Relaxed structures: KZn4P3

In KZn4P3, every K atom was replaced by Rb or Cs. Each began in the structure of KZn4P3, and the atoms and the lattice relaxed within its symmetry.

KZn4P3 (R-3m), relaxed in PBEsol (Quantum ESPRESSO):
{"group": "R-3m", "cell": {"a": 3.987, "c": 33.658}, "sites": [["K", "3a", 0, 0, 0], ["P", "3b", 0, 0, 0.5], ["P", "6c", 0, 0, 0.2659], ["Zn", "6c", 0, 0, 0.1964], ["Zn", "6c", 0, 0, 0.4146]]}

RbZn4P3 (R-3m), relaxed in PBEsol (Quantum ESPRESSO):
{"group": "R-3m", "cell": {"a": 3.997, "c": 34.607}, "sites": [["P", "3b", 0, 0, 0.5], ["P", "6c", 0, 0, 0.263], ["Rb", "3a", 0, 0, 0], ["Zn", "6c", 0, 0, 0.1955], ["Zn", "6c", 0, 0, 0.4171]]}

CsZn4P3 (R-3m), relaxed in PBEsol (Quantum ESPRESSO):
{"group": "R-3m", "cell": {"a": 4.004, "c": 35.597}, "sites": [["Cs", "3a", 0, 0, 0], ["P", "3b", 0, 0, 0.5], ["P", "6c", 0, 0, 0.2602], ["Zn", "6c", 0, 0, 0.1946], ["Zn", "6c", 0, 0, 0.4196]]}

RbZn4P3 (R-3m), held on the lattice of KZn4P3, relaxed in PBEsol (Quantum ESPRESSO):
{"group": "R-3m", "cell": {"a": 3.987, "c": 33.657}, "sites": [["P", "3b", 0, 0, 0.5], ["P", "6c", 0, 0, 0.2642], ["Rb", "3a", 0, 0, 0], ["Zn", "6c", 0, 0, 0.1955], ["Zn", "6c", 0, 0, 0.4169]]}
